Relaxed structures: In6PAs5

In In6PAs5, one As atom in 20 (site 2 of 5) was replaced by C, Se or Sb. All runs used one cell of 48 atoms, in which the atoms and the lattice relaxed.

C substituting for As (site 2 of 5) in In6PAs5 (P3m1), 1 in 20, relaxed in r2SCAN:
{"group": "P3m1", "cell": {"a": 8.522, "c": 20.893}, "sites": [["As", "1a", 0, 0, 0.6649], ["As", "1b", "1/3", "2/3", 0.8367], ["As", "1c", "2/3", "1/3", 0.0032], ["As", "1c", "2/3", "1/3", 0.491], ["As", "3d", 0.0002, 0.5001, 0.6646], ["As", "3d", 0.1618, 0.3235, 0.0056], ["As", "3d", 0.1667, 0.3334, 0.4958], ["As", "3d", 0.3333, 0.1666, 0.8342], ["As", "3d", 0.5036, 0.0072, 0.1714], ["C", "1a", 0, 0, 0.1701], ["In", "1a", 0, 0, 0.064], ["In", "1a", 0, 0, 0.5387], ["In", "1b", "1/3", "2/3", 0.2085], ["In", "1b", "1/3", "2/3", 0.7097], ["In", "1c", "2/3", "1/3", 0.362], ["In", "1c", "2/3", "1/3", 0.8782], ["In", "3d", 0.0035, 0.5017, 0.0465], ["In", "3d", 0.1652, 0.3304, 0.8797], ["In", "3d", 0.1663, 0.3326, 0.3692], ["In", "3d", 0.2886, 0.1443, 0.2052], ["In", "3d", 0.3335, 0.1667, 0.7083], ["In", "3d", 0.5013, 0.0026, 0.5379], ["P", "1b", "1/3", "2/3", 0.3319], ["P", "3d", 0.3283, 0.1641, 0.3286]]}

C substituting for As (site 2 of 5) in In6PAs5 (P3m1), 1 in 20, relaxed in PBEsol:
{"group": "P3m1", "cell": {"a": 8.487, "c": 20.812}, "sites": [["As", "1a", 0, 0, 0.6647], ["As", "1b", "1/3", "2/3", 0.8369], ["As", "1c", "2/3", "1/3", 0.0036], ["As", "1c", "2/3", "1/3", 0.4904], ["As", "3d", 0.0003, 0.5001, 0.6644], ["As", "3d", 0.1614, 0.3229, 0.0058], ["As", "3d", 0.1667, 0.3335, 0.4955], ["As", "3d", 0.3334, 0.1667, 0.8342], ["As", "3d", 0.5041, 0.0082, 0.1718], ["C", "1a", 0, 0, 0.1702], ["In", "1a", 0, 0, 0.0644], ["In", "1a", 0, 0, 0.5385], ["In", "1b", "1/3", "2/3", 0.2083], ["In", "1b", "1/3", "2/3", 0.7099], ["In", "1c", "2/3", "1/3", 0.3614], ["In", "1c", "2/3", "1/3", 0.8785], ["In", "3d", 0.0038, 0.5019, 0.0468], ["In", "3d", 0.1651, 0.3303, 0.8799], ["In", "3d", 0.1663, 0.3327, 0.3689], ["In", "3d", 0.2878, 0.1439, 0.2052], ["In", "3d", 0.3335, 0.1668, 0.7084], ["In", "3d", 0.5014, 0.0028, 0.5378], ["P", "1b", "1/3", "2/3", 0.3317], ["P", "3d", 0.3283, 0.1641, 0.3284]]}

C substituting for As (site 2 of 5) in In6PAs5 (P3m1), 1 in 20, relaxed in r2SCAN+D3(BJ)-ATM:
{"group": "P3m1", "cell": {"a": 8.489, "c": 20.814}, "sites": [["As", "1a", 0, 0, 0.6648], ["As", "1b", "1/3", "2/3", 0.8367], ["As", "1c", "2/3", "1/3", 0.0033], ["As", "1c", "2/3", "1/3", 0.4908], ["As", "3d", 0.0002, 0.5001, 0.6645], ["As", "3d", 0.1617, 0.3234, 0.0056], ["As", "3d", 0.1667, 0.3334, 0.4958], ["As", "3d", 0.3333, 0.1666, 0.8342], ["As", "3d", 0.5038, 0.0076, 0.1715], ["C", "1a", 0, 0, 0.1701], ["In", "1a", 0, 0, 0.0641], ["In", "1a", 0, 0, 0.5386], ["In", "1b", "1/3", "2/3", 0.2085], ["In", "1b", "1/3", "2/3", 0.7097], ["In", "1c", "2/3", "1/3", 0.3618], ["In", "1c", "2/3", "1/3", 0.8782], ["In", "3d", 0.0035, 0.5017, 0.0465], ["In", "3d", 0.1652, 0.3304, 0.8798], ["In", "3d", 0.1663, 0.3326, 0.3692], ["In", "3d", 0.2886, 0.1443, 0.2052], ["In", "3d", 0.3335, 0.1667, 0.7083], ["In", "3d", 0.5014, 0.0027, 0.5379], ["P", "1b", "1/3", "2/3", 0.3319], ["P", "3d", 0.3283, 0.1641, 0.3286]]}

Se substituting for As (site 2 of 5) in In6PAs5 (P3m1), 1 in 20, relaxed in r2SCAN:
{"group": "P3m1", "cell": {"a": 8.622, "c": 21.077}, "sites": [["As", "1a", 0, 0, 0.665], ["As", "1b", "1/3", "2/3", 0.8333], ["As", "1c", "2/3", "1/3", 0.0003], ["As", "1c", "2/3", "1/3", 0.4974], ["As", "3d", 0, 0.5, 0.6651], ["As", "3d", 0.0035, 0.5017, 0.1687], ["As", "3d", 0.1666, 0.3332, 0.4975], ["As", "3d", 0.1678, 0.3356, 0.0013], ["As", "3d", 0.3331, 0.1665, 0.8329], ["In", "1a", 0, 0, 0.0384], ["In", "1a", 0, 0, 0.5396], ["In", "1b", "1/3", "2/3", 0.2146], ["In", "1b", "1/3", "2/3", 0.7073], ["In", "1c", "2/3", "1/3", 0.372], ["In", "1c", "2/3", "1/3", 0.8743], ["In", "3d", 0.0003, 0.5001, 0.5396], ["In", "3d", 0.1665, 0.3329, 0.8748], ["In", "3d", 0.167, 0.334, 0.3722], ["In", "3d", 0.3331, 0.1665, 0.7071], ["In", "3d", 0.3465, 0.1733, 0.2142], ["In", "3d", 0.5011, 0.0022, 0.0429], ["P", "1b", "1/3", "2/3", 0.3353], ["P", "3d", 0.3322, 0.1661, 0.3347], ["Se", "1a", 0, 0, 0.1697]]}

Se substituting for As (site 2 of 5) in In6PAs5 (P3m1), 1 in 20, relaxed in PBEsol:
{"group": "P3m1", "cell": {"a": 8.587, "c": 20.994}, "sites": [["As", "1a", 0, 0, 0.6649], ["As", "1b", "1/3", "2/3", 0.8334], ["As", "1c", "2/3", "1/3", 0.0001], ["As", "1c", "2/3", "1/3", 0.4972], ["As", "3d", 0, 0.5, 0.665], ["As", "3d", 0.0038, 0.5019, 0.1687], ["As", "3d", 0.1666, 0.3332, 0.4974], ["As", "3d", 0.1678, 0.3356, 0.0012], ["As", "3d", 0.333, 0.1665, 0.8328], ["In", "1a", 0, 0, 0.039], ["In", "1a", 0, 0, 0.5396], ["In", "1b", "1/3", "2/3", 0.2149], ["In", "1b", "1/3", "2/3", 0.7073], ["In", "1c", "2/3", "1/3", 0.3716], ["In", "1c", "2/3", "1/3", 0.8741], ["In", "3d", 0.0002, 0.5001, 0.5395], ["In", "3d", 0.1664, 0.3328, 0.8749], ["In", "3d", 0.167, 0.334, 0.3721], ["In", "3d", 0.3331, 0.1666, 0.707], ["In", "3d", 0.3463, 0.1732, 0.2143], ["In", "3d", 0.5011, 0.0023, 0.043], ["P", "1b", "1/3", "2/3", 0.3355], ["P", "3d", 0.3321, 0.166, 0.3349], ["Se", "1a", 0, 0, 0.1699]]}

Se substituting for As (site 2 of 5) in In6PAs5 (P3m1), 1 in 20, relaxed in r2SCAN+D3(BJ)-ATM:
{"group": "P3m1", "cell": {"a": 8.588, "c": 20.995}, "sites": [["As", "1a", 0, 0, 0.665], ["As", "1b", "1/3", "2/3", 0.8334], ["As", "1c", "2/3", "1/3", 0.0002], ["As", "1c", "2/3", "1/3", 0.4974], ["As", "3d", 0, 0.5, 0.6652], ["As", "3d", 0.0036, 0.5018, 0.1687], ["As", "3d", 0.1666, 0.3332, 0.4974], ["As", "3d", 0.1678, 0.3356, 0.0013], ["As", "3d", 0.333, 0.1665, 0.8329], ["In", "1a", 0, 0, 0.0385], ["In", "1a", 0, 0, 0.5396], ["In", "1b", "1/3", "2/3", 0.2146], ["In", "1b", "1/3", "2/3", 0.7073], ["In", "1c", "2/3", "1/3", 0.3719], ["In", "1c", "2/3", "1/3", 0.8742], ["In", "3d", 0.0003, 0.5001, 0.5396], ["In", "3d", 0.1664, 0.3329, 0.8749], ["In", "3d", 0.167, 0.334, 0.3721], ["In", "3d", 0.3331, 0.1665, 0.7071], ["In", "3d", 0.3465, 0.1732, 0.2141], ["In", "3d", 0.5011, 0.0022, 0.0429], ["P", "1b", "1/3", "2/3", 0.3354], ["P", "3d", 0.3322, 0.1661, 0.3347], ["Se", "1a", 0, 0, 0.1697]]}

Sb substituting for As (site 2 of 5) in In6PAs5 (P3m1), 1 in 20, relaxed in r2SCAN:
{"group": "P3m1", "cell": {"a": 8.619, "c": 21.091}, "sites": [["As", "1a", 0, 0, 0.6652], ["As", "1b", "1/3", "2/3", 0.8312], ["As", "1c", "2/3", "1/3", 0.0009], ["As", "1c", "2/3", "1/3", 0.4995], ["As", "3d", 0.0006, 0.5003, 0.1695], ["As", "3d", 0.1667, 0.3334, 0.4975], ["As", "3d", 0.1686, 0.3372, 0.9994], ["As", "3d", 0.3333, 0.1667, 0.8329], ["As", "3d", 0.5001, 0.0003, 0.6652], ["In", "1a", 0, 0, 0.0361], ["In", "1a", 0, 0, 0.5397], ["In", "1b", "1/3", "2/3", 0.2126], ["In", "1b", "1/3", "2/3", 0.7064], ["In", "1c", "2/3", "1/3", 0.3747], ["In", "1c", "2/3", "1/3", 0.8752], ["In", "3d", 0.0008, 0.5004, 0.54], ["In", "3d", 0.1667, 0.3335, 0.3719], ["In", "3d", 0.1677, 0.3354, 0.8743], ["In", "3d", 0.3333, 0.1667, 0.7075], ["In", "3d", 0.3452, 0.1726, 0.2145], ["In", "3d", 0.5005, 0.0009, 0.0437], ["P", "1b", "1/3", "2/3", 0.3342], ["P", "3d", 0.3359, 0.1679, 0.3358], ["Sb", "1a", 0, 0, 0.1679]]}

Sb substituting for As (site 2 of 5) in In6PAs5 (P3m1), 1 in 20, relaxed in PBEsol:
{"group": "P3m1", "cell": {"a": 8.589, "c": 21.035}, "sites": [["As", "1a", 0, 0, 0.6651], ["As", "1b", "1/3", "2/3", 0.831], ["As", "1c", "2/3", "1/3", 0.0008], ["As", "1c", "2/3", "1/3", 0.4993], ["As", "3d", 0.0007, 0.5004, 0.1695], ["As", "3d", 0.1667, 0.3333, 0.4974], ["As", "3d", 0.1687, 0.3374, 0.9994], ["As", "3d", 0.3333, 0.1666, 0.8328], ["As", "3d", 0.5002, 0.0004, 0.6651], ["In", "1a", 0, 0, 0.0359], ["In", "1a", 0, 0, 0.5397], ["In", "1b", "1/3", "2/3", 0.2132], ["In", "1b", "1/3", "2/3", 0.7062], ["In", "1c", "2/3", "1/3", 0.3747], ["In", "1c", "2/3", "1/3", 0.8751], ["In", "3d", 0.0008, 0.5004, 0.5399], ["In", "3d", 0.1668, 0.3335, 0.3718], ["In", "3d", 0.1677, 0.3354, 0.8742], ["In", "3d", 0.3333, 0.1666, 0.7074], ["In", "3d", 0.3454, 0.1727, 0.215], ["In", "3d", 0.5005, 0.0011, 0.0438], ["P", "1b", "1/3", "2/3", 0.3345], ["P", "3d", 0.3357, 0.1679, 0.336], ["Sb", "1a", 0, 0, 0.1678]]}

Sb substituting for As (site 2 of 5) in In6PAs5 (P3m1), 1 in 20, relaxed in r2SCAN+D3(BJ)-ATM:
{"group": "P3m1", "cell": {"a": 8.586, "c": 21.01}, "sites": [["As", "1a", 0, 0, 0.6652], ["As", "1b", "1/3", "2/3", 0.8311], ["As", "1c", "2/3", "1/3", 0.0009], ["As", "1c", "2/3", "1/3", 0.4995], ["As", "3d", 0.0006, 0.5003, 0.1695], ["As", "3d", 0.1667, 0.3334, 0.4975], ["As", "3d", 0.1687, 0.3373, 0.9994], ["As", "3d", 0.3333, 0.1666, 0.8329], ["As", "3d", 0.5002, 0.0003, 0.6652], ["In", "1a", 0, 0, 0.0359], ["In", "1a", 0, 0, 0.5397], ["In", "1b", "1/3", "2/3", 0.2127], ["In", "1b", "1/3", "2/3", 0.7063], ["In", "1c", "2/3", "1/3", 0.3748], ["In", "1c", "2/3", "1/3", 0.8752], ["In", "3d", 0.0008, 0.5004, 0.54], ["In", "3d", 0.1667, 0.3335, 0.3718], ["In", "3d", 0.1677, 0.3355, 0.8742], ["In", "3d", 0.3333, 0.1667, 0.7075], ["In", "3d", 0.3452, 0.1726, 0.2145], ["In", "3d", 0.5005, 0.0009, 0.0438], ["P", "1b", "1/3", "2/3", 0.3343], ["P", "3d", 0.3359, 0.1679, 0.3359], ["Sb", "1a", 0, 0, 0.1679]]}
